Trigonal AuInSn2 from first principles

The starting structure is that of AuSn (P6_3/mmc), with half of the Au replaced by In in one ordered arrangement.

The geometry is from PBE (GPAW, 550 eV cutoff) under symmetry constraints. Values from the machine-learned potential PET-OMat-S and PBEsol (VASP) follow a separate relaxation.

Computing times, on virtual CPUs of a shared server
Method | k-points | One run
PBE (GPAW) | 9×9×6 | 1.9 min on 2 CPUs
PBEsol (VASP) | 9×9×6 | not given
r2SCAN+rVV10 (VASP) | 9×9×6 | not given
PET-OMat-S | n/a | under 1 s on 1 CPU
One run is the wall time to compute the 4-atom cell from scratch, at fixed geometry with those k-points, plus any analysis of its bands, orbitals and charges, which differs between methods.

A machine-learned potential finds that this structure, once disturbed, distorts and gains at least 26 meV per atom. The density of states is a broadened average over interpolated bands, and can be 20% or more from the value at the Fermi level itself. The Fermi velocity is from interpolated bands, which at times puts it 10 to 20% too low.

data_AuInSn2
_symmetry_space_group_name_H-M 'P-3m1'
_symmetry_Int_Tables_number 164
_cell_length_a 4.508
_cell_length_b 4.508
_cell_length_c 6.217
_cell_angle_alpha 90
_cell_angle_beta 90
_cell_angle_gamma 120
loop_
_atom_site_label
_atom_site_fract_x
_atom_site_fract_y
_atom_site_fract_z
In1 0 0 0.5
Sn1 0.3333 0.6667 0.1907
Au1 0 0 0

Property | PBE | PET-OMat-S | PBEsol
Formation energy (eV/atom) | −0.082 | −0.065 | −0.109
Volume per atom (Å³) | 27.35 | 28.51 | 25.63
Bulk modulus (GPa) | n/a | 29 | n/a
Density of states at E_F (states/eV per atom) | 0.37 | n/a | 0.36
Shear modulus (GPa) | n/a | 7 | n/a
Debye temperature from elasticity (K) | n/a | 101 | n/a
Highest phonon at Γ (cm⁻¹) | n/a | 127 | n/a
Mean Fermi velocity (10⁵ m/s) | 9.3 | n/a | 9.3

It has no band gap in PBE. Local-orbital PBE in the program CP2K disagrees on the Debye temperature from elasticity, giving 133 K.

At 0 K, local-orbital PBE in the program CP2K finds no imaginary vibration at the zone centre, though PET-OMat-S finds it unstable, with imaginary vibration in a supercell of 32 atoms (down to 28i cm⁻¹).